AuRhS2 (P2/c)

AuRhS2 was derived from AuCoS2 (P2/c) by replacing Co by Rh.

The geometry is from PBEsol (our DFT code, 420 eV cutoff) under symmetry constraints. Values from the hybrid HSE06 (our DFT code), the machine-learned potential PET-OMat-S and r2SCAN (our DFT code) follow a separate relaxation.

Computing times, on virtual CPUs of a shared AMD EPYC server
Method | k-points | One run
PBEsol (our DFT code) | 5×11×6 | 59 s on 1 CPU
r2SCAN (our DFT code) | 5×11×6 | 51 s on 1 CPU
r2SCAN50 (our DFT code) | 3×6×3 | 1.7 min on 2 CPUs
HSE06 (our DFT code) | 5×10×6 | 91 s on 6 CPUs
HSE06 (VASP) | 3×6×4 | not given
PET-OMat-S | n/a | under 1 s on 1 CPU
PBEsol+DMFT (w2dynamics) | 10×6×6 | not given
One run is the wall time to compute the 8-atom cell from scratch, at fixed geometry with those k-points, plus any analysis of its bands, orbitals and charges, which differs between methods. Semilocal runs correct the energies, forces and stresses of r2SCAN50 (our DFT code) for a coarse k-mesh, and a single run's time leaves them out. DMFT's k-points and times are for primitive cells, which can have fewer atoms, and one run covers its bands and all the iterations of its loop.

The formation energy's elemental references include the S8 molecule.

Property | PBEsol | HSE06 | PET-OMat-S | r2SCAN
Band gap (eV) | 0.05 | 1.02 | n/a | 0.42
Formation energy (eV/atom) | −0.383 | −0.519 | −0.352 | −0.465
Volume per atom (Å³) | 18.00 | 18.43 | 18.81 | 18.51
Bulk modulus (GPa) | 122 | n/a | 103 | 115
Harmonic-mean electron mass (m_e) | n/a | 0.218 | n/a | n/a
Harmonic-mean hole mass (m_e) | n/a | 0.32 | n/a | 0.22
Shear modulus (GPa) | 37 | n/a | 35 | 39
Debye temperature from elasticity (K) | 267 | n/a | 262 | 277
Highest TO phonon at Γ (cm⁻¹) | 413 | n/a | 388 | 409

The PBEsol gap is so narrow that the bands may be crossed or inverted. Dynamical mean-field theory (PBEsol+DMFT in w2dynamics; U = 4.5 eV and J = 0.67 eV on Rh d; a static U of 3 eV on S p) describes the paramagnet at 600 K. Such results depend on U and J, and some true Mott insulators stay metals. The paramagnet is a semimetal, or has a gap too narrow to survive at this temperature. It has no large unscreened d moment.

At 0 K, PBEsol finds no imaginary vibration at the zone centre.

The crystal is monoclinic (P2/c). Its primitive cell in extended XYZ format, in Å:
8
Lattice="6.7556 0 -0.0528 0 3.5272 0 -0.8677 0 6.0493" pbc="T T T"
S 0.368 0.942 5.722
S 5.52 2.585 0.275
S 5.086 0.942 3.299
S 0.802 2.585 2.697
Rh -0.217 0.879 1.512
Rh -0.651 2.648 4.537
Au 3.378 1.764 -0.026
Au 2.944 1.764 2.998

Rh has 6 S at 2.31 to 2.40 Å.